Computed properties of Sn2Si3C4Ge (Imm2)

The starting structure is that of SiC (F-43m), with 1/5 of the C replaced by Ge and 2/5 of the Si replaced by Sn in one ordered arrangement.

r2SCAN: meta-GGA DFT (our DFT code), gave the structure
PBEsol: plane-wave DFT (our DFT code), relaxed for itself
SevenNet-0: machine-learned potential, relaxed for itself

Computing times, on virtual CPUs of a shared AMD EPYC server
Method | k-points | One run
r2SCAN (our DFT code) | 9×9×9 | 1.7 min on 2 CPUs
r2SCAN (VASP) | 9×9×9 | not given
PBEsol (our DFT code) | 9×9×9 | 1.9 min on 1 CPU
mBEEF (VASP) | 9×9×9 | not given
r2SCAN+SOC (our DFT code) | 9×9×9 | 5 min on 2 CPUs
HSE06 (our DFT code) | 9×9×9 | 2.1 min on 12 CPUs
SevenNet-0 | n/a | under 1 s on 1 CPU
One run is the wall time to compute the 10-atom cell from scratch, at fixed geometry with those k-points, plus any analysis of its bands, orbitals and charges, which differs between methods.

The formation energy's elemental references include diamond-cubic C. The density of states is a broadened average over interpolated bands, and can be 20% or more from the value at the Fermi level itself.

Formation energy (eV/atom): r2SCAN gives 0.343, PBEsol gives 0.355, SevenNet-0 gives 0.251
Volume per atom (Å³): r2SCAN gives 14.22, PBEsol gives 14.14, SevenNet-0 gives 14.35
Density of states at E_F (states/eV per atom): r2SCAN gives 0.21, PBEsol gives 0.23
Highest phonon at Γ (cm⁻¹): PBEsol gives 748, SevenNet-0 gives 793

It has no band gap in r2SCAN. It has none in HSE06 either.

At 0 K, PBEsol finds it unstable against strain. In r2SCAN it is unstable against its elements.

The crystal is orthorhombic (Imm2). Its primitive cell in extended XYZ format, in Å:
10
Lattice="0 -3.4387 0 -3.237 0 0 1.6185 -1.7194 -12.7765" pbc="T T T"
C -1.619 -1.719 -12.739
C 0 -3.439 -10.775
C 0 -3.439 -4.711
C -1.619 -1.719 -2.697
Si -1.619 -3.439 -5.744
Si 0 -1.719 -3.709
Si -1.619 -3.439 -11.776
Ge -1.619 -1.719 -7.29
Sn 0 -1.719 -9.46
Sn -1.619 -3.439 -1.368